Relaxed structures: FePtPdNi5

In FePtPdNi5, every Pd atom was replaced by Mn, Co or Ag. Each began in the structure of FePtPdNi5, and the atoms and the lattice relaxed within its symmetry.

FePtPdNi5 (P4/mmm), spin-polarized, relaxed in HSE06:
{"group": "P4/mmm", "cell": {"a": 3.762, "c": 6.954}, "sites": [["Fe", "1b", 0, 0, 0.5], ["Ni", "1d", 0.5, 0.5, 0.5], ["Ni", "4i", 0, 0.5, 0.2641], ["Pd", "1c", 0.5, 0.5, 0], ["Pt", "1a", 0, 0, 0]]}

FePtMnNi5 (P4/mmm), spin-polarized, relaxed in r2SCAN:
{"group": "P4/mmm", "cell": {"a": 3.623, "c": 7.143}, "sites": [["Fe", "1b", 0, 0, 0.5], ["Mn", "1c", 0.5, 0.5, 0], ["Ni", "1d", 0.5, 0.5, 0.5], ["Ni", "4i", 0, 0.5, 0.2661], ["Pt", "1a", 0, 0, 0]]}

FePtMnNi5 (P4/mmm), spin-polarized, relaxed in PBEsol:
{"group": "P4/mmm", "cell": {"a": 3.581, "c": 7.108}, "sites": [["Fe", "1b", 0, 0, 0.5], ["Mn", "1c", 0.5, 0.5, 0], ["Ni", "1d", 0.5, 0.5, 0.5], ["Ni", "4i", 0, 0.5, 0.2637], ["Pt", "1a", 0, 0, 0]]}

FePtMnNi5 (P4/mmm), spin-polarized, relaxed in HSE06:
{"group": "P4/mmm", "cell": {"a": 3.734, "c": 6.982}, "sites": [["Fe", "1b", 0, 0, 0.5], ["Mn", "1c", 0.5, 0.5, 0], ["Ni", "1d", 0.5, 0.5, 0.5], ["Ni", "4i", 0, 0.5, 0.2646], ["Pt", "1a", 0, 0, 0]]}

FePtCoNi5 (P4/mmm), spin-polarized, relaxed in r2SCAN:
{"group": "P4/mmm", "cell": {"a": 3.57, "c": 7.165}, "sites": [["Co", "1c", 0.5, 0.5, 0], ["Fe", "1b", 0, 0, 0.5], ["Ni", "1d", 0.5, 0.5, 0.5], ["Ni", "4i", 0, 0.5, 0.2596], ["Pt", "1a", 0, 0, 0]]}

FePtCoNi5 (P4/mmm), spin-polarized, relaxed in HSE06:
{"group": "P4/mmm", "cell": {"a": 3.628, "c": 7.199}, "sites": [["Co", "1c", 0.5, 0.5, 0], ["Fe", "1b", 0, 0, 0.5], ["Ni", "1d", 0.5, 0.5, 0.5], ["Ni", "4i", 0, 0.5, 0.2599], ["Pt", "1a", 0, 0, 0]]}

FePtAgNi5 (P4/mmm), spin-polarized, relaxed in PBEsol:
{"group": "P4/mmm", "cell": {"a": 3.707, "c": 6.945}, "sites": [["Ag", "1c", 0.5, 0.5, 0], ["Fe", "1b", 0, 0, 0.5], ["Ni", "1d", 0.5, 0.5, 0.5], ["Ni", "4i", 0, 0.5, 0.2731], ["Pt", "1a", 0, 0, 0]]}

FePtAgNi5 (P4/mmm), spin-polarized, relaxed in HSE06:
{"group": "P4/mmm", "cell": {"a": 3.732, "c": 7.403}, "sites": [["Ag", "1c", 0.5, 0.5, 0], ["Fe", "1b", 0, 0, 0.5], ["Ni", "1d", 0.5, 0.5, 0.5], ["Ni", "4i", 0, 0.5, 0.2656], ["Pt", "1a", 0, 0, 0]]}
